Magnetic moments of Ba3Fe2MoO9 (P63/mmc)

The starting structure is that of Ba3Cr2WO9 (P63/mmc), with Cr replaced by Fe, and W replaced by Mo.

Method
VASP relaxed the atoms and the lattice in PBE+U, with PBE PAW potentials (O, Fe_pv, Mo_pv, Ba_sv_GW), a 520 eV cutoff, Gaussian smearing of 0.05 eV, U = 5.3 eV on Fe d, U = 4.38 eV on Mo d and 5×5×2 k-points along the computed cell's own vectors. r2SCAN was run once at that geometry, with no U, from the same starting spins. The spins are collinear and spin–orbit coupling is left out, so no moment has an orbital part. An atom's moment is the part within a sphere round it, so the atoms' moments needn't add up to the cell's. In a test, such moments on V to Ni lay typically 0.2 to 0.4 μB from measured ordered moments. In a test, a search of spin orders like the one below ended with antiparallel spins for three in four known antiferromagnets, and with parallel ones for seven in eight ferromagnets.

Computing times, on virtual CPUs of a shared server
Method | k-points | Work | Runs | Total CPU time
PBE+U (VASP) | 5×5×2 | 1 cell of 30 atoms, relaxed | 6 | 5.4 h
r2SCAN (VASP) | 5×5×2 | 1 cell of 30 atoms, fixed geometry | 1 | 76 min
A total includes any relaxation, mostly from another method's geometry, and further runs for band edges, spin states, other properties or references, whose cells and meshes can differ.

The PBE+U formation energy is against the pure elements, each relaxed by the same method but with no U on Fe or Mo. It includes the fitted corrections of Wang et al. (2021) that the Materials Project uses: −0.687 eV for each O, −2.256 eV for each Fe and −3.202 eV for each Mo. In a test on known compounds, such values lay typically 0.05 eV per atom from measured enthalpies, and over 0.18 in one case of ten. It doesn't show whether the crystal is stable against other compounds.

Results
Property | Method and value
Net spin moment of the 30-atom cell | PBE+U gives 0.00 μB, r2SCAN gives 0.00 μB
Formation energy | PBE+U gives −2.501 eV/atom
Volume | PBE+U gives 13.78 Å³ per atom

In PBE+U the state given has antiparallel spins that cancel, and a gap at the computed k-points. Its spins started with sizes of 5 μB on Fe. The crystal was first relaxed from a start with parallel spins, and two other patterns of signs were then tried at that geometry. The lower lay 18 meV per atom of Fe below the first state, so it was relaxed in its turn and is the one given. The first had parallel spins, with a net moment of 20.00 μB for this cell. An order that wasn't tried may lie lower. The relaxation kept the symmetry of the atoms and their starting spins. Any distortions of under 0.02 Å were then averaged out.

Structure
The crystal is hexagonal (P63/mmc). Its 30-atom cell in JSON:
{"lattice_angstrom": [[5.7895, 0.0, 0.0], [-2.8948, 5.0139, 0.0], [0.0, 0.0, 14.2455]], "species": ["O", "O", "O", "O", "O", "O", "O", "O", "O", "O", "O", "O", "O", "O", "O", "O", "O", "O", "Fe", "Fe", "Fe", "Fe", "Mo", "Mo", "Ba", "Ba", "Ba", "Ba", "Ba", "Ba"], "fractional": [[0.4877, 0.9754, 0.75], [0.0246, 0.5123, 0.75], [0.4877, 0.5123, 0.75], [0.5123, 0.0246, 0.25], [0.9754, 0.4877, 0.25], [0.5123, 0.4877, 0.25], [0.841, 0.682, 0.0778], [0.318, 0.159, 0.4222], [0.841, 0.159, 0.4222], [0.841, 0.159, 0.0778], [0.318, 0.159, 0.0778], [0.159, 0.318, 0.9222], [0.682, 0.841, 0.9222], [0.159, 0.841, 0.9222], [0.841, 0.682, 0.4222], [0.159, 0.841, 0.5778], [0.159, 0.318, 0.5778], [0.682, 0.841, 0.5778], [0.6667, 0.3333, 0.3408], [0.3333, 0.6667, 0.8408], [0.6667, 0.3333, 0.1592], [0.3333, 0.6667, 0.6592], [0.0, 0.0, 0.5], [0.0, 0.0, 0.0], [0.0, 0.0, 0.75], [0.0, 0.0, 0.25], [0.6667, 0.3333, 0.8965], [0.6667, 0.3333, 0.6035], [0.3333, 0.6667, 0.1035], [0.3333, 0.6667, 0.3965]]}

Spin moments in μB, in the same order of atoms:
PBE+U: 0.00 0.00 0.00 0.00 0.00 0.00 −0.04 0.04 0.04 −0.04 −0.04 0.04 0.04 0.04 0.04 −0.04 −0.04 −0.04 4.23 4.23 −4.23 −4.23 0.00 0.00 0.00 0.00 −0.01 0.01 0.01 −0.01
r2SCAN: 0.00 0.00 0.00 0.00 0.00 0.00 −0.06 0.06 0.06 −0.06 −0.06 0.06 0.06 0.06 0.06 −0.06 −0.06 −0.06 4.03 4.03 −4.03 −4.03 0.00 0.00 0.00 0.00 −0.01 0.01 0.01 −0.01